Relaxed structures: Mg2ZnO3

One point defect at a time was put into Mg2ZnO3: O vacancy (next to 3 Mg and 3 Zn); O vacancy (next to 6 Mg); Mg-on-Zn antisite. The perfect cell has 24 atoms. Its lattice was held, and the atoms relaxed.

A neutral O vacancy (next to 3 Mg and 3 Zn) in Mg2ZnO3 (P-3m1), 24-atom cell, relaxed in PBEsol (VASP):
{"group": "P3m1", "cell": {"a": 5.993, "c": 7.308}, "sites": [["Mg", "1a", 0, 0, 0.8362], ["Mg", "1c", "2/3", "1/3", 0.1716], ["Mg", "3d", 0.1716, 0.3432, 0.1624], ["Mg", "3d", 0.502, 0.004, 0.8303], ["O", "1b", "1/3", "2/3", 0.9993], ["O", "1c", "2/3", "1/3", 0.6678], ["O", "3d", 0.0027, 0.5014, 0.3287], ["O", "3d", 0.1678, 0.3355, 0.6785], ["O", "3d", 0.3316, 0.1658, 0.0056], ["Zn", "1b", "1/3", "2/3", 0.5048], ["Zn", "3d", 0.3085, 0.1542, 0.4918]]}

A neutral O vacancy (next to 6 Mg) in Mg2ZnO3 (P-3m1), 24-atom cell, relaxed in PBEsol (VASP):
{"group": "P-3m1", "cell": {"a": 5.993, "c": 7.308}, "sites": [["Mg", "2d", "1/3", "2/3", 0.1654], ["Mg", "6i", 0.1676, 0.3352, 0.8324], ["O", "2d", "1/3", "2/3", 0.6725], ["O", "3e", 0, 0.5, 0], ["O", "6i", 0.167, 0.3339, 0.3288], ["Zn", "1b", 0, 0, 0.5], ["Zn", "3f", 0, 0.5, 0.5]]}

A neutral Mg-on-Zn antisite in Mg2ZnO3 (P-3m1), 24-atom cell, relaxed in PBEsol (VASP):
{"group": "P-3m1", "cell": {"a": 5.993, "c": 7.308}, "sites": [["Mg", "1b", 0, 0, 0.5], ["Mg", "2d", "1/3", "2/3", 0.1689], ["Mg", "6i", 0.167, 0.3339, 0.8348], ["O", "1a", 0, 0, 0], ["O", "2d", "1/3", "2/3", 0.6722], ["O", "3e", 0, 0.5, 0], ["O", "6i", 0.1648, 0.3297, 0.3297], ["Zn", "3f", 0, 0.5, 0.5]]}
